Relaxed structures: In3AlAs4

In In3AlAs4, one In atom in 12 (site 1 of 2) was replaced by Zn, Ga or Sn. All runs used one cell of 32 atoms, in which the atoms and the lattice relaxed.

In3AlAs4 (P-4m2), relaxed in r2SCAN+rVV10 (our DFT code):
{"group": "P-4m2", "cell": {"a": 4.224, "c": 11.947}, "sites": [["Al", "1c", 0.5, 0.5, 0.5], ["As", "2g", 0, 0.5, 0.1296], ["As", "2g", 0, 0.5, 0.6098], ["In", "1b", 0.5, 0.5, 0], ["In", "2e", 0, 0, 0.2592]]}

In3AlAs4 (P-4m2), relaxed in HISS (our DFT code):
{"group": "P-4m2", "cell": {"a": 4.212, "c": 11.932}, "sites": [["Al", "1c", 0.5, 0.5, 0.5], ["As", "2g", 0, 0.5, 0.1293], ["As", "2g", 0, 0.5, 0.6108], ["In", "1b", 0.5, 0.5, 0], ["In", "2e", 0, 0, 0.2586]]}

In3AlAs4 (P-4m2), relaxed in HSE06 (our DFT code):
{"group": "P-4m2", "cell": {"a": 4.239, "c": 12.01}, "sites": [["Al", "1c", 0.5, 0.5, 0.5], ["As", "2g", 0, 0.5, 0.1295], ["As", "2g", 0, 0.5, 0.6102], ["In", "1b", 0.5, 0.5, 0], ["In", "2e", 0, 0, 0.259]]}

In3AlAs4 (P-4m2), relaxed in LDA (CP2K):
{"group": "P-4m2", "cell": {"a": 4.203, "c": 11.856}, "sites": [["Al", "1c", 0.5, 0.5, 0.5], ["As", "2g", 0, 0.5, 0.1296], ["As", "2g", 0, 0.5, 0.6098], ["In", "1b", 0.5, 0.5, 0], ["In", "2e", 0, 0, 0.2591]]}

Zn substituting for In (site 1 of 2) in In3AlAs4 (P-4m2), 1 in 12, relaxed in r2SCAN (our DFT code):
{"group": "I-4m2", "cell": {"a": 8.403, "c": 24.046}, "sites": [["Al", "2c", 0, 0.5, 0.25], ["Al", "2d", 0, 0.5, 0.75], ["Al", "4e", 0, 0, 0.251], ["As", "8i", 0, 0.2362, 0.9391], ["As", "8i", 0, 0.2493, 0.1951], ["As", "8i", 0, 0.2513, 0.6939], ["As", "8i", 0, 0.2515, 0.4352], ["In", "2b", 0, 0, 0.5], ["In", "4f", 0, 0.5, 0.5019], ["In", "16j", 0.2447, 0.2488, 0.8719], ["Zn", "2a", 0, 0, 0]]}

Zn substituting for In (site 1 of 2) in In3AlAs4 (P-4m2), 1 in 12, relaxed in PBEsol (our DFT code):
{"group": "I-4m2", "cell": {"a": 8.383, "c": 23.934}, "sites": [["Al", "2c", 0, 0.5, 0.25], ["Al", "2d", 0, 0.5, 0.75], ["Al", "4e", 0, 0, 0.251], ["As", "8i", 0, 0.2354, 0.9395], ["As", "8i", 0, 0.2493, 0.1949], ["As", "8i", 0, 0.2513, 0.6937], ["As", "8i", 0, 0.2517, 0.4353], ["In", "2b", 0, 0, 0.5], ["In", "4f", 0, 0.5, 0.5021], ["In", "16j", 0.2445, 0.2489, 0.8721], ["Zn", "2a", 0, 0, 0]]}

Zn substituting for In (site 1 of 2) in In3AlAs4 (P-4m2), 1 in 12, relaxed in r2SCAN+rVV10 (our DFT code):
{"group": "I-4m2", "cell": {"a": 8.37, "c": 23.954}, "sites": [["Al", "2c", 0, 0.5, 0.25], ["Al", "2d", 0, 0.5, 0.75], ["Al", "4e", 0, 0, 0.251], ["As", "8i", 0, 0.2359, 0.9393], ["As", "8i", 0, 0.2493, 0.1951], ["As", "8i", 0, 0.2513, 0.6939], ["As", "8i", 0, 0.2516, 0.4353], ["In", "2b", 0, 0, 0.5], ["In", "4f", 0, 0.5, 0.502], ["In", "16j", 0.2446, 0.2488, 0.872], ["Zn", "2a", 0, 0, 0]]}

Zn substituting for In (site 1 of 2) in In3AlAs4 (P-4m2), 1 in 12, relaxed in HSE06 (our DFT code):
{"group": "I-4m2", "cell": {"a": 8.415, "c": 24.04}, "sites": [["Al", "2c", 0, 0.5, 0.25], ["Al", "2d", 0, 0.5, 0.75], ["Al", "4e", 0, 0, 0.2507], ["As", "8i", 0, 0.2376, 0.9386], ["As", "8i", 0, 0.2495, 0.1948], ["As", "8i", 0, 0.251, 0.694], ["As", "8i", 0, 0.2514, 0.4353], ["In", "2b", 0, 0, 0.5], ["In", "4f", 0, 0.5, 0.5018], ["In", "16j", 0.2453, 0.2492, 0.8719], ["Zn", "2a", 0, 0, 0]]}

Zn substituting for In (site 1 of 2) in In3AlAs4 (P-4m2), 1 in 12, relaxed in LDA (CP2K):
{"group": "I-4m2", "cell": {"a": 8.324, "c": 23.773}, "sites": [["Al", "2c", 0, 0.5, 0.25], ["Al", "2d", 0, 0.5, 0.75], ["Al", "4e", 0, 0, 0.2511], ["As", "8i", 0, 0.2352, 0.9395], ["As", "8i", 0, 0.2492, 0.195], ["As", "8i", 0, 0.2514, 0.6938], ["As", "8i", 0, 0.2518, 0.4353], ["In", "2b", 0, 0, 0.5], ["In", "4f", 0, 0.5, 0.5022], ["In", "16j", 0.2445, 0.2488, 0.8721], ["Zn", "2a", 0, 0, 0]]}

Ga substituting for In (site 1 of 2) in In3AlAs4 (P-4m2), 1 in 12, relaxed in r2SCAN (our DFT code):
{"group": "I-4m2", "cell": {"a": 8.442, "c": 23.865}, "sites": [["Al", "2c", 0, 0.5, 0.25], ["Al", "2d", 0, 0.5, 0.75], ["Al", "4e", 0, 0, 0.2521], ["As", "8i", 0, 0.2382, 0.9392], ["As", "8i", 0, 0.2483, 0.1958], ["As", "8i", 0, 0.2501, 0.4349], ["As", "8i", 0, 0.2528, 0.6933], ["Ga", "2a", 0, 0, 0], ["In", "2b", 0, 0, 0.5], ["In", "4f", 0, 0.5, 0.0002], ["In", "16j", 0.2465, 0.247, 0.8716]]}

Ga substituting for In (site 1 of 2) in In3AlAs4 (P-4m2), 1 in 12, relaxed in PBEsol (our DFT code):
{"group": "I-4m2", "cell": {"a": 8.426, "c": 23.751}, "sites": [["Al", "2c", 0, 0.5, 0.25], ["Al", "2d", 0, 0.5, 0.75], ["Al", "4e", 0, 0, 0.2523], ["As", "8i", 0, 0.2384, 0.9392], ["As", "8i", 0, 0.2482, 0.1957], ["As", "8i", 0, 0.2501, 0.4349], ["As", "8i", 0, 0.2529, 0.6931], ["Ga", "2a", 0, 0, 0], ["In", "2b", 0, 0, 0.5], ["In", "4f", 0, 0.5, 0.0002], ["In", "16j", 0.2464, 0.247, 0.8716]]}

Ga substituting for In (site 1 of 2) in In3AlAs4 (P-4m2), 1 in 12, relaxed in r2SCAN+rVV10 (our DFT code):
{"group": "I-4m2", "cell": {"a": 8.411, "c": 23.767}, "sites": [["Al", "2c", 0, 0.5, 0.25], ["Al", "2d", 0, 0.5, 0.75], ["Al", "4e", 0, 0, 0.2523], ["As", "8i", 0, 0.2381, 0.9393], ["As", "8i", 0, 0.2482, 0.1958], ["As", "8i", 0, 0.2501, 0.4349], ["As", "8i", 0, 0.2529, 0.6932], ["Ga", "2a", 0, 0, 0], ["In", "2b", 0, 0, 0.5], ["In", "4f", 0, 0.5, 0.0001], ["In", "16j", 0.2464, 0.247, 0.8716]]}

Ga substituting for In (site 1 of 2) in In3AlAs4 (P-4m2), 1 in 12, relaxed in HISS (our DFT code):
{"group": "I-4m2", "cell": {"a": 8.388, "c": 23.746}, "sites": [["Al", "2c", 0, 0.5, 0.25], ["Al", "2d", 0, 0.5, 0.75], ["Al", "4e", 0, 0, 0.252], ["As", "8i", 0, 0.2387, 0.9391], ["As", "8i", 0, 0.2484, 0.1952], ["As", "8i", 0, 0.2502, 0.4351], ["As", "8i", 0, 0.2527, 0.6929], ["Ga", "2a", 0, 0, 0], ["In", "2b", 0, 0, 0.5], ["In", "4f", 0, 0.5, 0.0001], ["In", "16j", 0.2468, 0.2472, 0.8718]]}

Ga substituting for In (site 1 of 2) in In3AlAs4 (P-4m2), 1 in 12, relaxed in HSE06 (our DFT code):
{"group": "I-4m2", "cell": {"a": 8.442, "c": 23.9}, "sites": [["Al", "2c", 0, 0.5, 0.25], ["Al", "2d", 0, 0.5, 0.75], ["Al", "4e", 0, 0, 0.252], ["As", "8i", 0, 0.2388, 0.9391], ["As", "8i", 0, 0.2484, 0.1955], ["As", "8i", 0, 0.2501, 0.435], ["As", "8i", 0, 0.2527, 0.6932], ["Ga", "2a", 0, 0, 0], ["In", "2b", 0, 0, 0.5], ["In", "4f", 0, 0.5, 0.0001], ["In", "16j", 0.2467, 0.2472, 0.8716]]}

Ga substituting for In (site 1 of 2) in In3AlAs4 (P-4m2), 1 in 12, relaxed in LDA (CP2K):
{"group": "I-4m2", "cell": {"a": 8.369, "c": 23.586}, "sites": [["Al", "2c", 0, 0.5, 0.25], ["Al", "2d", 0, 0.5, 0.75], ["Al", "4e", 0, 0, 0.2523], ["As", "8i", 0, 0.2384, 0.9392], ["As", "8i", 0, 0.2482, 0.1958], ["As", "8i", 0, 0.2502, 0.4349], ["As", "8i", 0, 0.2529, 0.6932], ["Ga", "2a", 0, 0, 0], ["In", "2b", 0, 0, 0.5], ["In", "4f", 0, 0.5, 0.0001], ["In", "16j", 0.2464, 0.247, 0.8716]]}

Sn substituting for In (site 1 of 2) in In3AlAs4 (P-4m2), 1 in 12, relaxed in r2SCAN (our DFT code):
{"group": "I-4m2", "cell": {"a": 8.508, "c": 24.081}, "sites": [["Al", "2c", 0, 0.5, 0.25], ["Al", "2d", 0, 0.5, 0.75], ["Al", "4e", 0, 0, 0.249], ["As", "8i", 0, 0.2491, 0.696], ["As", "8i", 0, 0.2492, 0.4351], ["As", "8i", 0, 0.2507, 0.1949], ["As", "8i", 0, 0.2541, 0.9343], ["In", "2b", 0, 0, 0.5], ["In", "4f", 0, 0.5, 0.001], ["In", "16j", 0.2483, 0.2489, 0.3697], ["Sn", "2a", 0, 0, 0]]}

Sn substituting for In (site 1 of 2) in In3AlAs4 (P-4m2), 1 in 12, relaxed in PBEsol (our DFT code):
{"group": "I-4m2", "cell": {"a": 8.493, "c": 23.934}, "sites": [["Al", "2c", 0, 0.5, 0.25], ["Al", "2d", 0, 0.5, 0.75], ["Al", "4e", 0, 0, 0.2501], ["As", "8i", 0, 0.2489, 0.4349], ["As", "8i", 0, 0.2498, 0.1954], ["As", "8i", 0, 0.2504, 0.6953], ["As", "8i", 0, 0.2535, 0.9347], ["In", "2b", 0, 0, 0.5], ["In", "4f", 0, 0.5, 0.0016], ["In", "16j", 0.2485, 0.2502, 0.3697], ["Sn", "2a", 0, 0, 0]]}

Sn substituting for In (site 1 of 2) in In3AlAs4 (P-4m2), 1 in 12, relaxed in r2SCAN+rVV10 (our DFT code):
{"group": "I-4m2", "cell": {"a": 8.476, "c": 23.979}, "sites": [["Al", "2c", 0, 0.5, 0.25], ["Al", "2d", 0, 0.5, 0.75], ["Al", "4e", 0, 0, 0.249], ["As", "8i", 0, 0.249, 0.696], ["As", "8i", 0, 0.2491, 0.4351], ["As", "8i", 0, 0.2507, 0.1948], ["As", "8i", 0, 0.2543, 0.9343], ["In", "2b", 0, 0, 0.5], ["In", "4f", 0, 0.5, 0.001], ["In", "16j", 0.2483, 0.2489, 0.3697], ["Sn", "2a", 0, 0, 0]]}

Sn substituting for In (site 1 of 2) in In3AlAs4 (P-4m2), 1 in 12, relaxed in LDA (CP2K):
{"group": "I-4m2", "cell": {"a": 8.433, "c": 23.767}, "sites": [["Al", "2c", 0, 0.5, 0.25], ["Al", "2d", 0, 0.5, 0.75], ["Al", "4e", 0, 0, 0.2503], ["As", "8i", 0, 0.2488, 0.4349], ["As", "8i", 0, 0.2496, 0.1956], ["As", "8i", 0, 0.2507, 0.6953], ["As", "8i", 0, 0.2525, 0.9351], ["In", "2b", 0, 0, 0.5], ["In", "4f", 0, 0.5, 0.0018], ["In", "16j", 0.2488, 0.2506, 0.3698], ["Sn", "2a", 0, 0, 0]]}
